Computed properties of La2Mn3AuSi4 (P-4m2)

The starting structure is that of La2CuMn3Ge4 (P-4m2), with Ge replaced by Si and Cu replaced by Au.

We optimised the atoms and lattice with plane-wave LDA in our DFT code, keeping the symmetry. We then ran r2SCAN (our DFT code) on the result. For comparison we relaxed it with the machine-learned potential PET-OMat-S.

Computing times, on virtual CPUs of a shared Intel Xeon (Granite Rapids) server
Method | k-points | One run
LDA (our DFT code) | 8×8×3 | 1.7 min on 6 CPUs
r2SCAN (our DFT code) | 8×8×3 | 6.7 min on 4 CPUs
PET-OMat-S | n/a | under 1 s on 1 CPU
One run is the wall time to compute the 10-atom cell from scratch, at fixed geometry with those k-points, plus any analysis of its bands, orbitals and charges, which differs between methods.

The density of states is a broadened average over interpolated bands, and can be 20% or more from the value at the Fermi level itself. The formation energy's elemental references include antiferromagnetic fcc Mn. Bulk La2Mn3AuSi4 was computed with parallel spins. At its relaxed geometry under LDA, one antiparallel start ends within 15 meV per magnetic atom, so the true order is left open.

The crystal is tetragonal (P-4m2). Its primitive cell in extended XYZ format, in Å:
10
Lattice="-4.0532 -0.0008 0 0.0008 -4.0532 0 0 0 10.1727" pbc="T T T"
Si -2.027 0 8.798
Si 0 -2.027 3.937
Si 0 -2.027 1.375
Si -2.027 0 6.235
Mn 0 0 5.086
Mn 0 0 0
Mn -2.026 -2.027 5.086
La 0 -2.027 7.533
La -2.027 0 2.64
Au -2.026 -2.027 0

At 0 K, PET-OMat-S finds no imaginary vibration in a supercell of 40 atoms.

Property | Method and value
Formation energy (eV/atom) | LDA gives −0.529, PET-OMat-S gives −0.572
Spin moment per atom (μB) | LDA gives 0.54, r2SCAN gives 0.77
Volume per atom (Å³) | LDA gives 16.71, PET-OMat-S gives 17.79
Bulk modulus (GPa) | PET-OMat-S gives 97
Density of states at E_F (states/eV per atom) | LDA gives 0.92, r2SCAN gives 0.39

It has no band gap in LDA, and the states at the Fermi level are mainly Mn d. In Quantum ESPRESSO, LDA gives a spin moment per atom of 0.44 μB and a density of states at E_F of 1.01 states/eV per atom.